Relaxed structures: Al6PAs4Sb

One point defect at a time was put into Al6PAs4Sb: Al vacancy (next to 3 As and 1 Sb); As vacancy (site 2 of 4). The perfect cell has 24 atoms. Its lattice was held, and the atoms relaxed.

A neutral Al vacancy (next to 3 As and 1 Sb) in Al6PAs4Sb (Pm), 24-atom cell, spin-polarized, relaxed in r2SCAN (our DFT code):
23
Lattice="-7.0121 4.0497 0.002 7.0121 4.0497 -0.002 0.0028 4.0497 -9.9195" pbc="T T T"
Al -6.845 8.044 -9.813
Al 0.167 8.155 -9.815
As -3.497 6.075 -7.457
As 3.566 6.075 -7.453
As 0.073 4.044 -7.356
As 0.073 8.105 -7.356
Al -2.311 8.098 -6.68
Al 4.701 8.101 -6.682
Al 1.247 6.075 -6.553
Al -5.778 6.075 -6.508
As -2.377 4.035 -4.196
As -2.377 8.114 -4.196
P -5.798 6.075 -4.128
P 1.142 6.075 -4.127
Al 5.91 6.075 -3.494
Al -1.187 6.075 -3.422
Al 2.273 4.073 -3.32
Al 2.273 8.076 -3.32
As 2.412 4 -0.854
As -4.6 4.099 -0.852
Sb -1.156 2.025 -0.846
Sb -1.66 6.075 -0.691
Al 3.369 6.075 -0.012

A neutral Al vacancy (next to 3 As and 1 Sb) in Al6PAs4Sb (Pm), 24-atom cell, spin-polarized, relaxed in PBEsol (VASP):
23
Lattice="-7.0101 4.05 0.0041 7.0101 4.05 -0.0041 0.0059 4.05 -9.9146" pbc="T T T"
Al -6.85 8 -9.824
Al 0.16 8.2 -9.828
As -3.48 6.075 -7.467
As 3.605 6.075 -7.535
As 0.094 4.043 -7.358
As 0.094 8.107 -7.358
Al -2.293 8.1 -6.683
Al 4.717 8.1 -6.687
Al 1.282 6.075 -6.565
Al -5.756 6.075 -6.496
As -2.374 4.033 -4.188
As -2.374 8.118 -4.188
P -5.782 6.075 -4.118
P 1.142 6.075 -4.118
Al 5.923 6.075 -3.491
Al -1.191 6.075 -3.397
Al 2.274 4.076 -3.307
Al 2.274 8.074 -3.307
Sb -1.156 2.025 -0.835
As 2.444 3.94 -0.835
As -4.566 4.16 -0.831
Sb -1.868 6.075 -0.619
Al 3.341 6.075 -0.038

A neutral As vacancy (site 2 of 4) in Al6PAs4Sb (Pm), 24-atom cell, relaxed in r2SCAN (our DFT code):
23
Lattice="-7.0121 4.0497 0.002 7.0121 4.0497 -0.002 0.0028 4.0497 -9.9195" pbc="T T T"
Al 0.097 8.099 -9.874
Al 0.29 4.05 -9.183
As -3.544 6.091 -7.49
As 3.468 6.058 -7.492
As 0.014 8.099 -7.419
Al 1.114 6.01 -6.699
Al -2.337 8.099 -6.67
Al 1.114 10.189 -6.699
Al 4.436 8.099 -6.549
P 1.162 6.048 -4.256
P -5.85 6.101 -4.254
As -2.368 8.099 -4.215
As -2.35 4.05 -4.091
Al 2.269 4.05 -3.397
Al 5.919 6.024 -3.413
Al -1.094 6.125 -3.411
Al 2.221 8.099 -3.375
As 2.339 4.05 -0.912
As -4.716 4.05 -0.811
Sb -1.044 1.871 -0.733
Sb -1.044 6.229 -0.733
Al 3.457 2.029 -0.055
Al 3.457 6.071 -0.055

A neutral As vacancy (site 2 of 4) in Al6PAs4Sb (Pm), 24-atom cell, relaxed in PBEsol (VASP):
23
Lattice="-7.0101 4.05 0.0041 7.0101 4.05 -0.0041 0.0059 4.05 -9.9146" pbc="T T T"
Al 0.086 8.1 -9.879
Al 0.338 4.05 -9.065
As -3.545 6.091 -7.496
As 3.465 6.059 -7.5
As 0.022 8.1 -7.422
Al 1.098 5.984 -6.719
Al -5.912 6.166 -6.715
Al -2.332 8.1 -6.68
Al 4.438 8.1 -6.534
P 1.16 6.046 -4.273
P -5.85 6.104 -4.269
As -2.372 8.1 -4.218
As -2.348 4.05 -4.058
Al 2.259 4.05 -3.407
Al 5.926 6.015 -3.408
Al -1.084 6.135 -3.404
Al 2.204 8.1 -3.385
As 2.329 4.05 -0.924
As -4.732 4.05 -0.806
Sb -1.021 1.826 -0.714
Sb -1.021 6.274 -0.714
Al 3.463 2.031 -0.072
Al 3.463 6.069 -0.072
